Cs4I3F (Pm-3m)

This crystal was built from CsF (Fm-3m) by replacing 75% of the F by I in an ordered pattern.

Structure relaxed by r2SCAN in the program VASP. Also run on that structure: the hybrid HSE06 (Quantum ESPRESSO). Relaxed separately: PBEsol (VASP) and the machine-learned potential PET-OMAD-S.

Computing times, on virtual CPUs of a shared Intel Xeon server
Method | k-points | One run
r2SCAN (VASP) | 5×5×5 | not given
PBEsol (VASP) | 5×5×5 | not given
MVS (VASP) | 5×5×5 | not given
PBE0 (VASP) | 3×3×3 | not given
HSE06 (Quantum ESPRESSO) | 3×3×3 | 14 min on 16 CPUs
PET-OMAD-S | n/a | under 1 s on 1 CPU
One run is the wall time to compute the 8-atom cell from scratch, at fixed geometry with those k-points, plus any analysis of its bands, orbitals and charges, which differs between methods. Semilocal runs correct the energies, forces and stresses of PBE0 (VASP) for a coarse k-mesh, and a single run's time leaves them out.

A machine-learned potential finds that this structure, once disturbed, distorts and gains at least 84 meV per atom. Spin-orbit coupling is left out of the properties listed below, though the crystal holds I. The formation energy's elemental references include the I2 molecule.

{"space_group": "Pm-3m (No. 221)", "abc_angstrom": [7.576, 7.576, 7.576], "angles": [90, 90, 90], "sites": [["I", "3c", 0, 0.5, 0.5], ["F", "1a", 0, 0, 0], ["Cs", "3d", 0, 0, 0.5], ["Cs", "1b", 0.5, 0.5, 0.5]]}

Property | Method and value
Band gap (eV) | r2SCAN gives 4.03, HSE06 gives 5.06, PBEsol gives 3.49
Formation energy (eV/atom) | r2SCAN gives −1.994, PBEsol gives −1.813
Volume per atom (Å³) | r2SCAN gives 54.34, PBEsol gives 51.50, PET-OMAD-S gives 50.94
Bulk modulus (GPa) | PBEsol gives 11, PET-OMAD-S gives 11
Harmonic-mean electron mass (m_e) | r2SCAN gives 0.398, PBEsol gives 0.371
Long-wavelength refractive index | PBEsol gives 1.64

In r2SCAN the gap is direct in this ordered cell; the valence edge is mainly F p; the conduction edge is mainly I s and Cs s. Local-orbital LDA in the program SIESTA disagrees on the volume per atom, giving 46.82 Å³.

At 0 K, PBEsol finds it unstable, with imaginary vibration at the zone centre (down to 91i cm⁻¹).